Relaxed structures: Hf2Ti2NbN5

Biaxial strain was applied to Hf2Ti2NbN5 in the (0001) plane. Positive strain is tensile. The atoms and the rest of the lattice relaxed, so that the only stress is the imposed one.

Hf2Ti2NbN5 (R3m), -0.5% biaxial strain in the (0001) plane, relaxed in PBE (VASP):
{"group": "R3m", "cell": {"a": 3.1, "c": 38.31}, "sites": [["Hf", "3a", 0, 0, 0.403], ["Hf", "3a", 0, 0, 0.9988], ["N", "3a", 0, 0, 0.1039], ["N", "3a", 0, 0, 0.2984], ["N", "3a", 0, 0, 0.5007], ["N", "3a", 0, 0, 0.7009], ["N", "3a", 0, 0, 0.896], ["Nb", "3a", 0, 0, 0.597], ["Ti", "3a", 0, 0, 0.1987], ["Ti", "3a", 0, 0, 0.8026]]}

Hf2Ti2NbN5 (R3m), +0.5% biaxial strain in the (0001) plane, relaxed in PBE (VASP):
{"group": "R3m", "cell": {"a": 3.131, "c": 37.976}, "sites": [["Hf", "3a", 0, 0, 0.4031], ["Hf", "3a", 0, 0, 0.9986], ["N", "3a", 0, 0, 0.1037], ["N", "3a", 0, 0, 0.2984], ["N", "3a", 0, 0, 0.5007], ["N", "3a", 0, 0, 0.7008], ["N", "3a", 0, 0, 0.8963], ["Nb", "3a", 0, 0, 0.5971], ["Ti", "3a", 0, 0, 0.1987], ["Ti", "3a", 0, 0, 0.8026]]}

Hf2Ti2NbN5 (R3m), +1% biaxial strain in the (0001) plane, relaxed in PBE (VASP):
{"group": "R3m", "cell": {"a": 3.147, "c": 37.811}, "sites": [["Hf", "3a", 0, 0, 0.0015], ["Hf", "3a", 0, 0, 0.5969], ["N", "3a", 0, 0, 0.1036], ["N", "3a", 0, 0, 0.2993], ["N", "3a", 0, 0, 0.4993], ["N", "3a", 0, 0, 0.7016], ["N", "3a", 0, 0, 0.8963], ["Nb", "3a", 0, 0, 0.4029], ["Ti", "3a", 0, 0, 0.1974], ["Ti", "3a", 0, 0, 0.8013]]}

Hf2Ti2NbN5 (R3m), +1% biaxial strain in the (0001) plane, other dimensions held, relaxed in PBE (VASP):
{"group": "R3m", "cell": {"a": 3.147, "c": 38.142}, "sites": [["Hf", "3a", 0, 0, 0.0014], ["Hf", "3a", 0, 0, 0.5969], ["N", "3a", 0, 0, 0.1036], ["N", "3a", 0, 0, 0.2993], ["N", "3a", 0, 0, 0.4993], ["N", "3a", 0, 0, 0.7015], ["N", "3a", 0, 0, 0.8964], ["Nb", "3a", 0, 0, 0.4029], ["Ti", "3a", 0, 0, 0.1974], ["Ti", "3a", 0, 0, 0.8013]]}
